Relaxed structures: Pt2AgCu3

Films of Pt2AgCu3 with (010) faces were cut to different thicknesses. Each has the bulk's composition, and bare surfaces. Indices refer to the conventional cell of the ordered crystal (Amm2). The in-plane lattice was held at the bulk's, and all atoms relaxed.

The (010) surface of Pt2AgCu3 (Amm2), 3.7 Å film, relaxed in PBEsol (GPAW):
12
Lattice="3.8285 0 0 0 11.5635 0 0 0 14.8422" pbc="T T F"
Ag 0 9.886 6.034
Cu 1.914 7.797 6.109
Cu 0 5.369 6.495
Pt 1.914 0.193 6.859
Cu 1.914 3.689 6.897
Pt 0 1.975 7.126
Pt 0 7.757 7.717
Cu 1.914 9.471 7.945
Pt 1.914 5.974 7.983
Cu 0 11.15 8.347
Cu 1.914 2.016 8.733
Ag 0 4.104 8.809

The (010) surface of Pt2AgCu3 (Amm2), 5.5 Å film, relaxed in PBEsol (GPAW):
18
Lattice="3.8285 0 0 0 11.5635 0 0 0 16.6844" pbc="T T F"
Ag 0 9.661 6.357
Pt 0 1.881 6.492
Cu 1.914 3.755 6.543
Pt 1.914 0.055 6.586
Cu 0 5.81 6.633
Cu 1.914 7.724 6.656
Cu 1.914 1.94 8.342
Ag 0 3.82 8.342
Pt 1.914 5.766 8.342
Pt 0 7.764 8.342
Cu 1.914 9.683 8.342
Cu 0 11.544 8.342
Cu 1.914 7.724 10.028
Pt 1.914 0.055 10.099
Cu 1.914 3.755 10.142
Cu 0 5.81 10.051
Pt 0 1.881 10.193
Ag 0 9.661 10.327

The (010) surface of Pt2AgCu3 (Amm2), 7.4 Å film, relaxed in PBEsol (GPAW):
24
Lattice="3.8285 0 0 0 11.5635 0 0 0 18.5266" pbc="T T F"
Ag 0 9.725 6.327
Cu 1.914 7.694 6.528
Pt 1.914 0.11 6.643
Pt 0 1.93 6.601
Cu 1.914 3.73 6.604
Cu 0 5.677 6.56
Pt 0 7.699 8.176
Cu 1.914 9.645 8.224
Pt 1.914 5.77 8.26
Cu 0 0.052 8.396
Ag 0 3.842 8.447
Cu 1.914 1.944 8.47
Cu 0 5.834 10.13
Cu 1.914 7.725 10.057
Ag 0 9.624 10.079
Cu 1.914 3.864 10.303
Pt 1.914 11.552 10.266
Pt 0 1.918 10.351
Pt 1.914 5.891 11.884
Pt 0 7.712 11.926
Cu 1.914 9.512 11.922
Cu 1.914 1.912 11.998
Cu 0 11.458 11.967
Ag 0 3.943 12.199
